Hexagonal TaInO2 from first principles

TaInO2 was built from TaInS2 (P-6m2) by replacing S by O.

Method
We optimised the atoms and lattice with plane-wave PBE in VASP, keeping the symmetry. For comparison we relaxed it with the machine-learned potential SevenNet-0.

Computing times, on virtual CPUs of a shared server
Method | k-points | One run
PBE (VASP) | 15×15×5 | 44 s on 1 CPU
r2SCAN+rVV10 (VASP) | 15×15×5 | 3.7 min on 2 CPUs
SevenNet-0 | n/a | under 1 s on 1 CPU
One run is the wall time to compute the 4-atom cell from scratch, at fixed geometry with those k-points, plus any analysis of its bands, orbitals and charges, which differs between methods.

The plasma energy is the unscreened one, from the bands' slopes on the Fermi surface, which was sampled on a fine grid of its own, and not on the k-mesh. It is not the plasmon's energy, which is shifted by transitions between bands. Among metals that have been measured, Drude fits to optical data mostly come within 10% of such values for simple and noble metals. They are up to about 40% lower for transition metals and their compounds, and lower still for strongly correlated ones. The mean over directions is a root mean square, and can be far from the value in any one direction: here the values in the basal plane and along c differ by a factor of up to 3.8. Spin-orbit coupling can matter with Ta: in tests on metals with 5d elements, it lowered the plasma energy by 5% typically and 17% at most. The product ρλ of resistivity and mean free path follows from the Fermi surface alone, which was sampled on a fine grid of its own, and not on the k-mesh. It assumes one mean free path λ for all electrons, and gives neither ρ nor λ by itself. The smaller it is, the less resistivity a thin film's or wire's surfaces add. As a guide to real films it is rough: among metals that have been measured, fits to resistivity against thickness match it for some, and are larger for most, at times tenfold. The mean over directions is a harmonic one, and can be far from the value in any one direction: here the values in the basal plane and along c differ more than tenfold. Spin-orbit coupling can matter with Ta: in tests on W and Pt, it raised ρλ by 10 to 25%.

Structure
The crystal is hexagonal (P-6m2). Its primitive cell in extended XYZ format, in Å:
4
Lattice="3.0014 0 0 -1.5007 2.5993 0 0 0 7.3712" pbc="T T T"
O 1.501 0.866 4.931
O 1.501 0.866 2.44
In 1.501 0.866 0
Ta 0 0 3.686

Properties
Method | Formation energy (eV/atom) | Volume per atom (Å³) | Drude plasma energy (mean over directions), in eV | Resistivity times mean free path, ρλ (mean over directions), in 10⁻¹⁶ Ω m²
PBE | −1.836 | 14.38 | 4.51 | 15.8
SevenNet-0 | −1.782 | 15.12 | n/a | n/a

It has no band gap in PBE.

Stability
At 0 K, PBE finds no imaginary vibration at the zone centre, though SevenNet-0 finds it unstable, with imaginary vibration in a supercell of 64 atoms (down to 45i cm⁻¹).